Computed properties of Tl5CuO2Te (P4/mmm)

This crystal was derived from Cs5CuO2Te (P4/mmm) by replacing Cs by Tl.

Method
Structure relaxed by r2SCAN in the program VASP. Relaxed separately: PBEsol (VASP), the machine-learned potential SevenNet-0 and OFR2 (VASP).

Computing times, on virtual CPUs of a shared Intel Xeon server
Method | k-points | One run
r2SCAN (VASP) | 5×5×3 | 4.2 min on 2 CPUs
PBEsol (VASP) | 5×5×3 | 2 min on 1 CPU
OFR2 (VASP) | 5×5×3 | 52 s on 16 CPUs
r2SCAN+rVV10 (VASP) | 5×5×3 | 7.2 min on 2 CPUs
SevenNet-0 | n/a | under 1 s on 1 CPU
One run is the wall time to compute the 9-atom cell from scratch, at fixed geometry with those k-points, plus any analysis of its bands, orbitals and charges, which differs between methods.

A machine-learned potential finds that this structure, once disturbed, distorts and gains at least 72 meV per atom. OFR2 is an orbital-free form of r2SCAN, made for metals, which takes the density's Laplacian in place of the kinetic energy density. The density of states is a broadened average over interpolated bands, and can be 20% or more from the value at the Fermi level itself.

Structure
{"space_group": "P4/mmm (No. 123)", "abc_angstrom": [5.357, 5.357, 8.897], "angles": [90, 90, 90], "sites": [["O", "2g", 0, 0, 0.299], ["Cu", "1b", 0, 0, 0.5], ["Te", "1c", 0.5, 0.5, 0], ["Tl", "1a", 0, 0, 0], ["Tl", "4i", 0, 0.5, 0.2669]]}

Properties
Property | Method and value
Formation energy (eV/atom) | r2SCAN gives −0.408, PBEsol gives −0.311, SevenNet-0 gives −0.410
Volume per atom (Å³) | r2SCAN gives 28.37, PBEsol gives 27.23, SevenNet-0 gives 28.74, OFR2 gives 27.46
Density of states at E_F (states/eV per atom) | r2SCAN gives 0.30, PBEsol gives 0.31, OFR2 gives 0.31
Highest phonon at Γ (cm⁻¹) | PBEsol gives 609, SevenNet-0 gives 596

It has no band gap in r2SCAN, and the states at the Fermi level are mainly O p and Cu d.

Stability
At 0 K, r2SCAN finds a vibration that is very soft or unstable.